Relaxed structures: CuAlCr4S8

One point defect at a time was put into CuAlCr4S8: Cu-on-S antisite (next to 1 Al and 3 Cr); Cr vacancy. The perfect cell has 28 atoms. Its lattice was held, and the atoms relaxed.

A neutral Cu-on-S antisite (next to 1 Al and 3 Cr) in CuAlCr4S8 (I-4m2), 28-atom cell, spin-polarized, relaxed in PBE:
28
Lattice="-3.5224 3.5224 -4.9814 -3.5224 3.5224 4.9814 7.0464 7.0464 0" pbc="T T T"
Al 0 6.944 -4.91
S -1.892 3.517 -3.825
Cr 3.511 8.859 -3.782
S -1.898 7.004 -3.606
S 1.912 7.008 -3.603
Cu 0.008 3.541 -2.498
S -3.526 5.389 -1.323
Cu 3.509 5.368 -1.315
Cr 5.342 7.118 -1.256
S -3.519 8.626 -1.313
S 3.519 8.696 -1.334
S 0.025 1.667 -1.161
Cr -1.702 7.032 -1.194
Cr 1.696 7.127 -1.228
S -0.026 8.712 -1.197
S 0.054 5.412 -1.145
Al -3.517 3.526 0.001
S 5.379 7.032 1.118
Cr 0.021 8.802 1.141
Cr -0.014 1.703 1.208
Cr 0.016 5.327 1.226
S -1.599 7.065 1.193
S 1.646 7.055 1.156
S -1.647 3.522 1.327
S 1.641 10.573 1.321
Cu 3.523 7.066 2.476
Cr -1.824 3.512 3.768
S 3.474 8.937 3.812

A neutral Cr vacancy in CuAlCr4S8 (I-4m2), 28-atom cell, spin-polarized, relaxed in PBE:
27
Lattice="-3.5224 3.5224 -4.9814 -3.5224 3.5224 4.9814 7.0464 7.0464 0" pbc="T T T"
Al -0.017 6.89 -4.884
S -1.907 3.542 -3.853
Cr 3.522 8.858 -3.773
S 1.9 10.576 -3.825
S 1.927 7.029 -3.607
S -1.882 7.064 -3.631
Cu 0.001 3.564 -2.519
S 3.519 5.324 -1.276
S -3.516 5.386 -1.313
S -0.004 5.477 -1.314
S -3.499 8.681 -1.344
S 3.504 8.662 -1.341
S -0.013 1.652 -1.177
Cr -1.7 7.026 -1.189
Cr 5.324 7.031 -1.206
S 0.01 12.465 -1.153
Cr 1.689 6.98 -1.145
S 0.02 8.673 -1.137
Al 3.529 10.511 0.044
S -1.715 7.188 1.106
S 1.723 7.169 1.131
Cr 0.004 1.79 1.208
Cr 0.003 8.667 1.24
S -1.67 3.523 1.309
S 1.612 10.554 1.335
Cu 3.519 7.052 2.483
Cr -1.771 3.565 3.719
